SmV10Mo2 (Immm)

The starting structure is that of TmRe2Fe10 (Immm), with Tm replaced by Sm, Fe replaced by V, and Re replaced by Mo.

VASP relaxed the atoms and the lattice in PBE, with PBE PAW potentials (V_pv, Mo_pv, Sm_3), a 520 eV cutoff, Gaussian smearing of 0.1 eV and 6×6×6 k-points along the computed cell's own vectors. The spins are collinear and spin–orbit coupling is left out, so no moment has an orbital part. An atom's moment is the part within a sphere round it, so the atoms' moments needn't add up to the cell's.

Computing times, on virtual CPUs of a shared server
Method | k-points | Work | Runs | Total CPU time
PBE (VASP) | 6×6×6 | 1 cell of 13 atoms, relaxed | 10 | 13 h
A total includes any relaxation, mostly from another method's geometry, and further runs for band edges, spin states, other properties or references, whose cells and meshes can differ.

The 4f electrons of Sm are frozen in the core, as in Sm³⁺, so no computed moment includes theirs. By Hund's rules the free ion has 0.71 μB, from spin and orbit together, and a crystal's field can lower that. The PBE formation energy is against the pure elements, each relaxed by the same method, and has no fitted corrections. In a test on known compounds, such values lay typically 0.05 eV per atom from measured enthalpies, and over 0.18 in one case of ten.

The crystal is orthorhombic (Immm). Its 13-atom cell in fractional coordinates:
a, b, c = 6.771, 6.771, 6.771 Å; α, β, γ = 135.59°, 97.79°, 98.63°
V 0.2114 0.5 0.7114
V 0.7886 0.5 0.2886
V 0.2173 0.7173 0.5
V 0.7827 0.2827 0.5
V 0 0 0.5
V 0 0.5 0
V 0.5 0.5 0.5
V 0.5 0 0
V 0.6366 0 0.6366
V 0.3634 0 0.3634
Mo 0.64 0.64 0
Mo 0.36 0.36 0
Sm 0 0 0

Spin moments in μB, without the 4f electrons of Sm, in the same order of atoms:
PBE: 0.00 0.00 0.00 0.00 0.00 0.00 0.00 0.00 0.00 0.00 0.00 0.00 0.00

Net spin moment of the 13-atom cell, without the 4f electrons of Sm: PBE gives 0.00 μB
Formation energy: PBE gives 0.169 eV/atom
Volume: PBE gives 15.47 Å³ per atom

In PBE the state given has no atom with a moment of 0.1 μB or more, and no gap or one of under 0.1 eV. Its spins started with sizes of 2.5 μB on V. The crystal was first relaxed from a start with parallel spins, and two other patterns of signs were then tried at that geometry. Both ended with much the same moments as the first. An order that wasn't tried may lie lower. The relaxation kept the symmetry of the atoms and their starting spins. Any distortions of under 0.02 Å were then averaged out.

As the formation energy is positive, the crystal is unstable against its elements in this method.